Computed properties of W8Al3C (P422)

W8Al3C was modelled from W2B (I4/mcm) by replacing B by Al, then replacing 25% of the Al by C in an ordered pattern.

How was it computed?
We optimised the atoms and lattice with plane-wave r2SCAN in our DFT code, keeping the symmetry. For comparison we relaxed it with the hybrid HSE06 (our DFT code) and PBEsol (our DFT code).

Computing times, on virtual CPUs of a shared AMD EPYC server
Method | k-points | One run
r2SCAN (our DFT code) | 7×5×5 | 61 s on 1 CPU
PBEsol (our DFT code) | 7×5×5 | 32 s on 1 CPU
MS2 (VASP) | 7×5×5 | not given
MS-PBEl (VASP) | 7×5×5 | not given
HSE06 (our DFT code) | 7×5×5 | 83 s on 6 CPUs
One run is the wall time to compute the 12-atom cell from scratch, at fixed geometry with those k-points, plus any analysis of its bands, orbitals and charges, which differs between methods.

The formation energy's elemental references include diamond-cubic C. HSE06 tends to make a metal's bands too wide and its moments too large, so a GGA is often nearer to measurement. The density of states is a broadened average over interpolated bands, and can be 20% or more from the value at the Fermi level itself.

Where are the atoms?
The crystal is tetragonal (P422). Its primitive cell in extended XYZ format, in Å:
12
Lattice="0 0 -4.8801 0 5.945 0 5.945 0 0" pbc="T T T"
C 0 0 -3.66
Al 2.973 2.973 -1.22
Al 0 0 -1.22
Al 2.973 2.973 -3.66
W 0.88 3.98 -4.804
W 3.98 0.88 -2.516
W 1.965 5.065 -2.516
W 5.065 1.965 -4.804
W 1.965 0.88 -4.804
W 5.065 3.98 -2.516
W 0.88 1.965 -2.516
W 3.98 5.065 -4.804

What does the calculation predict?
Property | r2SCAN | HSE06 | PBEsol
Formation energy (eV/atom) | 0.293 | 0.330 | 0.293
Volume per atom (Å³) | 14.37 | 14.27 | 14.22
Bulk modulus (GPa) | n/a | 266 | 261
Density of states within 0.4 eV of E_F (states/eV per atom) | 0.57 | 0.43 | 0.63
Shear modulus (GPa) | n/a | 125 | 109
Debye temperature from elasticity (K) | n/a | 393 | 369

It has no band gap in r2SCAN, and the states at the Fermi level are mainly W d. It has none in HSE06 either.

What is known of its stability?
At 0 K, r2SCAN finds no imaginary vibration at the zone centre, though the machine-learned potential MACE-MPA-0 finds it unstable, with imaginary vibration at the zone centre (down to 73i cm⁻¹). In r2SCAN it is unstable against its elements.